AgMnOF3 (P21)

The starting structure is that of LiVOF3 (P21), with V replaced by Mn, and Li replaced by Ag.

Method
VASP relaxed the atoms and the lattice in PBE+U, with PBE PAW potentials (O, F, Mn_pv, Ag), a 520 eV cutoff, Gaussian smearing of 0.05 eV, U = 3.9 eV on Mn d and 4×5×4 k-points along the computed cell's own vectors. r2SCAN was run once at that geometry, with no U, from the same starting spins. The spins are collinear and spin–orbit coupling is left out, so no moment has an orbital part. An atom's moment is the part within a sphere round it, so the atoms' moments needn't add up to the cell's. In a test, such moments on V to Ni lay typically 0.2 to 0.4 μB from measured ordered moments. In a test, a search of spin orders like the one below ended with antiparallel spins for three in four known antiferromagnets, and with parallel ones for seven in eight ferromagnets.

Computing times, on virtual CPUs of a shared server
Method | k-points | Work | Runs | Total CPU time
PBE+U (VASP) | 4×5×4 | 1 cell of 12 atoms, relaxed | 8 | 5 h
r2SCAN (VASP) | 4×5×4 | 1 cell of 12 atoms, fixed geometry | 1 | 35 min
A total includes any relaxation, mostly from another method's geometry, and further runs for band edges, spin states, other properties or references, whose cells and meshes can differ.

The atoms moved far, or the cell changed much in shape, as it relaxed. So its bonds may not be those of the starting structure. The PBE+U formation energy is against the pure elements, each relaxed by the same method but with no U on Mn. It includes the fitted corrections of Wang et al. (2021) that the Materials Project uses: −0.687 eV for each O, −0.462 eV for each F and −1.668 eV for each Mn. In a test on known compounds, such values lay typically 0.05 eV per atom from measured enthalpies, and over 0.18 in one case of ten. It doesn't show whether the crystal is stable against other compounds.

Structure
The crystal is monoclinic (P21). Its 12-atom cell in JSON:
{"lattice_angstrom": [[5.4191, 0.0, 0.4952], [0.0, 4.9036, 0.0], [-2.1692, 0.0, 5.8224]], "species": ["O", "O", "F", "F", "F", "F", "F", "F", "Mn", "Mn", "Ag", "Ag"], "fractional": [[0.5621, 0.7637, 0.1113], [0.4379, 0.2637, 0.8887], [0.1732, 0.6922, 0.7076], [0.0512, 0.8278, 0.0943], [0.6617, 0.9055, 0.707], [0.3383, 0.4055, 0.293], [0.9488, 0.3278, 0.9057], [0.8268, 0.1922, 0.2924], [0.7285, 0.0459, 0.9979], [0.2715, 0.5459, 0.0021], [0.2244, 0.1336, 0.5543], [0.7756, 0.6336, 0.4457]]}

Spin moments in μB, in the same order of atoms:
PBE+U: −0.26 −0.26 −0.03 −0.01 −0.04 −0.04 −0.01 −0.03 3.48 3.48 −0.17 −0.17
r2SCAN: −0.14 −0.14 0.00 0.02 0.00 0.00 0.02 0.00 3.18 3.18 −0.12 −0.12

Results
Property | Method and value
Net spin moment of the 12-atom cell | PBE+U gives 6.00 μB, r2SCAN gives 6.00 μB
Formation energy | PBE+U gives −1.934 eV/atom
Volume | PBE+U gives 13.33 Å³ per atom

In PBE+U the state given has parallel spins, and a gap at the computed k-points. Its spins started with sizes of 5 μB on Mn. The crystal was first relaxed from a start with parallel spins, and two other patterns of signs were then tried at that geometry. The first state is the one given. The nearest other had antiparallel spins that cancel, and lay 2 meV per atom of Mn above it. So small a difference leaves the true order open. The relaxation kept the symmetry of the atoms and their starting spins. Any distortions of under 0.02 Å were then averaged out.